Relaxed structures: Hf2Zr2S3Se5

In Hf2Zr2S3Se5, one Se atom in 10 (site 4 of 5) was replaced by P, As or Br. All runs used one cell of 24 atoms, in which the atoms and the lattice relaxed.

Hf2Zr2S3Se5 (P1), relaxed in HSE06+D3(BJ):
24
Lattice="-1.573 3.6734 6.1669 1.5712 3.6735 -6.1675 -10.5668 -1.8336 -5.9667" pbc="T T T"
S -8.643 1.84 -7.679
Hf -4.114 3.675 -7.608
Se -2.839 1.839 -6.192
Se -6.188 3.676 -5.964
Zr -10.504 1.838 -5.94
Zr -10.505 5.511 -5.941
S -9.409 0.004 -4.565
S -9.41 3.677 -4.566
Zr -4.916 1.835 -4.53
Zr -4.916 5.508 -4.53
S -0.288 3.673 -4.446
Se -3.631 0.003 -3.104
Se -3.632 3.677 -3.104
Hf -11.311 0.004 -2.894
Hf -11.312 3.677 -2.895
Se -6.97 1.838 -2.848
Se -6.97 5.512 -2.848
S -10.215 1.84 -1.512
Se -1.234 1.837 -1.415
Hf -5.686 3.675 -1.441
Se -1.235 5.511 -1.416
Se -4.411 1.839 -0.025
Se -7.76 3.676 0.203
S -1.861 3.673 1.721

P substituting for Se (site 4 of 5) in Hf2Zr2S3Se5 (P1), 1 in 10, relaxed in r2SCAN+D3(BJ):
24
Lattice="-1.6053 3.7019 6.2417 1.5967 3.6985 -6.2418 -10.8578 -1.8377 -6.0639" pbc="T T T"
S -8.923 1.871 -7.796
Hf -4.282 3.704 -7.681
Se -2.973 1.839 -6.292
Zr -10.797 1.865 -6.038
P -6.225 3.702 -6.018
Zr -10.797 5.564 -6.037
S -9.709 0.016 -4.645
Zr -5.089 1.896 -4.63
S -9.703 3.714 -4.649
Zr -5.092 5.514 -4.63
S -0.253 3.695 -4.487
Se -3.807 0.006 -3.153
Se -3.787 3.706 -3.137
Hf -11.608 0.014 -2.954
Hf -11.6 3.715 -2.952
Se -7.135 1.854 -2.882
Se -7.138 5.553 -2.882
S -10.523 1.86 -1.556
Hf -5.864 3.706 -1.474
Se -1.218 1.848 -1.444
Se -1.229 5.552 -1.441
Se -4.573 1.873 -0.051
Se -7.943 3.704 0.174
S -1.856 3.705 1.756

P substituting for Se (site 4 of 5) in Hf2Zr2S3Se5 (P1), 1 in 10, relaxed in rVV10:
24
Lattice="-1.6244 3.7406 6.304 1.6143 3.7367 -6.3042 -10.8707 -1.8544 -6.0959" pbc="T T T"
S -8.912 1.894 -7.842
Hf -4.281 3.743 -7.741
Se -2.938 1.859 -6.332
Zr -10.804 1.887 -6.069
P -6.244 3.741 -6.062
Zr -10.804 5.624 -6.068
S -9.705 0.02 -4.663
Zr -5.096 1.92 -4.665
S -9.699 3.756 -4.668
Zr -5.1 5.568 -4.666
S -0.258 3.734 -4.535
Se -3.785 0.007 -3.168
Se -3.762 3.745 -3.152
Hf -11.63 0.017 -2.957
Hf -11.622 3.756 -2.955
Se -7.173 1.874 -2.902
Se -7.178 5.61 -2.903
S -10.531 1.882 -1.539
Se -1.243 1.867 -1.459
Hf -5.874 3.745 -1.472
Se -1.256 5.611 -1.456
Se -4.557 1.894 -0.029
Se -7.99 3.743 0.188
S -1.879 3.744 1.769

P substituting for Se (site 4 of 5) in Hf2Zr2S3Se5 (P1), 1 in 10, relaxed in HSE06+D3(BJ):
24
Lattice="-1.5762 3.6478 6.1513 1.5662 3.6441 -6.1517 -10.4812 -1.8079 -5.9315" pbc="T T T"
S -8.546 1.851 -7.625
Hf -4.115 3.651 -7.547
Se -2.79 1.818 -6.162
Zr -10.423 1.841 -5.905
P -6.073 3.649 -5.916
Zr -10.424 5.485 -5.904
S -9.318 0.021 -4.53
Zr -4.91 1.867 -4.542
S -9.309 3.663 -4.538
Zr -4.913 5.436 -4.542
S -0.288 3.639 -4.435
Se -3.613 0.007 -3.089
Se -3.589 3.653 -3.069
Hf -11.222 0.018 -2.866
Hf -11.207 3.664 -2.862
Se -6.952 1.832 -2.83
Se -6.956 5.468 -2.831
S -10.115 1.833 -1.475
Se -1.231 1.82 -1.425
Hf -5.661 3.652 -1.432
Se -1.246 5.472 -1.42
Se -4.361 1.842 -0.012
Se -7.744 3.651 0.191
S -1.862 3.653 1.718

As substituting for Se (site 4 of 5) in Hf2Zr2S3Se5 (P1), 1 in 10, spin-polarized, relaxed in r2SCAN+D3(BJ):
24
Lattice="-1.5985 3.7032 6.2343 1.5906 3.7022 -6.2357 -10.9509 -1.8387 -6.0918" pbc="T T T"
S -9.017 1.872 -7.822
Hf -4.301 3.707 -7.708
Se -3.015 1.846 -6.304
Zr -10.89 1.866 -6.063
As -6.406 3.707 -6.065
Zr -10.892 5.568 -6.063
S -9.799 0.016 -4.672
S -9.795 3.718 -4.677
Zr -5.116 1.879 -4.628
Zr -5.115 5.537 -4.627
S -0.261 3.699 -4.479
Se -3.827 0.007 -3.166
Se -3.825 3.708 -3.156
Hf -11.7 0.014 -2.983
Hf -11.692 3.717 -2.981
Se -7.176 1.854 -2.898
Se -7.18 5.557 -2.899
S -10.612 1.862 -1.588
Hf -5.9 3.709 -1.492
Se -1.221 1.851 -1.438
Se -1.231 5.554 -1.436
Se -4.609 1.87 -0.07
Se -7.981 3.706 0.157
S -1.856 3.707 1.756

As substituting for Se (site 4 of 5) in Hf2Zr2S3Se5 (P1), 1 in 10, spin-polarized, relaxed in rVV10:
24
Lattice="-1.6195 3.7438 6.2993 1.6093 3.737 -6.2979 -10.9462 -1.8566 -6.1187" pbc="T T T"
S -8.989 1.893 -7.86
Hf -4.284 3.743 -7.766
Se -2.969 1.863 -6.341
Zr -10.882 1.886 -6.088
As -6.433 3.745 -6.109
Zr -10.885 5.626 -6.087
S -9.779 0.017 -4.684
Zr -5.11 1.899 -4.658
S -9.775 3.757 -4.689
Zr -5.11 5.591 -4.656
S -0.266 3.734 -4.526
Se -3.794 0.008 -3.18
Se -3.792 3.746 -3.168
Hf -11.706 0.016 -2.981
Hf -11.694 3.757 -2.975
Se -7.204 1.874 -2.914
Se -7.208 5.615 -2.914
S -10.604 1.882 -1.562
Se -1.247 1.869 -1.455
Hf -5.902 3.748 -1.487
Se -1.26 5.61 -1.45
Se -4.584 1.891 -0.043
Se -8.021 3.746 0.176
S -1.88 3.746 1.772

Br substituting for Se (site 4 of 5) in Hf2Zr2S3Se5 (P1), 1 in 10, relaxed in r2SCAN+D3(BJ):
24
Lattice="-1.5787 3.7047 6.232 1.5795 3.706 -6.2326 -11.0528 -1.8534 -6.1414" pbc="T T T"
S -9.132 1.852 -7.879
Se -3.089 1.87 -6.329
Zr -11 1.851 -6.111
Br -6.504 3.705 -6.112
Zr -11.001 5.559 -6.111
S -9.9 -0.001 -4.721
S -9.899 3.705 -4.72
Zr -5.123 1.803 -4.601
S -0.286 3.705 -4.476
Se -3.814 0 -3.174
Se -3.871 3.705 -3.204
Hf -11.806 -0.001 -3.035
Hf -11.805 3.705 -3.034
Se -7.209 1.84 -2.933
Se -7.209 5.569 -2.934
Hf -5.877 -0.001 -1.571
S -10.712 1.852 -1.648
Hf -5.927 3.705 -1.517
Se -1.242 1.854 -1.43
Se -1.242 5.557 -1.429
Se -4.667 1.836 -0.097
Se -8.005 3.704 0.156
Zr -6.703 1.901 1.631
S -1.866 3.706 1.756

Br substituting for Se (site 4 of 5) in Hf2Zr2S3Se5 (P1), 1 in 10, relaxed in rVV10:
24
Lattice="-1.5962 3.7439 6.2965 1.5966 3.7444 -6.2967 -11.0324 -1.8724 -6.169" pbc="T T T"
S -9.087 1.871 -7.921
Se -3.041 1.889 -6.369
Br -6.517 3.744 -6.157
Zr -10.97 1.871 -6.135
Zr -10.971 5.617 -6.136
S -9.86 0 -4.733
S -9.86 3.744 -4.731
Zr -5.112 1.82 -4.631
S -0.289 3.744 -4.525
Se -3.772 0 -3.19
Se -3.833 3.744 -3.222
Hf -11.791 -0.001 -3.031
Se -7.233 1.86 -2.951
Hf -11.792 3.744 -3.03
Se -7.232 5.627 -2.951
Hf -5.869 0 -1.573
S -10.685 1.873 -1.625
Hf -5.922 3.744 -1.515
Se -1.266 1.874 -1.442
Se -1.266 5.615 -1.442
Se -4.637 1.856 -0.073
Se -8.038 3.743 0.173
Zr -6.71 1.923 1.665
S -1.887 3.745 1.771

Br substituting for Se (site 4 of 5) in Hf2Zr2S3Se5 (P1), 1 in 10, relaxed in HSE06+D3(BJ):
24
Lattice="-1.5586 3.6512 6.141 1.5593 3.6547 -6.1429 -10.6545 -1.8258 -5.9867" pbc="T T T"
S -8.733 1.826 -7.691
Se -2.886 1.844 -6.187
Zr -10.603 1.826 -5.958
Br -6.305 3.652 -5.991
Zr -10.606 5.481 -5.959
S -9.491 0 -4.584
S -9.492 3.655 -4.581
Zr -4.926 1.781 -4.503
S -0.318 3.656 -4.43
Se -3.607 0.002 -3.093
Se -3.657 3.654 -3.121
Hf -11.403 0 -2.927
Se -7.014 1.812 -2.872
Hf -11.408 3.654 -2.928
Se -7.016 5.489 -2.873
Hf -5.672 -0.001 -1.509
S -10.295 1.83 -1.549
Hf -5.72 3.652 -1.461
Se -1.257 1.83 -1.41
Se -1.255 5.478 -1.412
Se -4.441 1.813 -0.045
Se -7.803 3.65 0.183
Zr -6.487 1.869 1.637
S -1.877 3.653 1.71
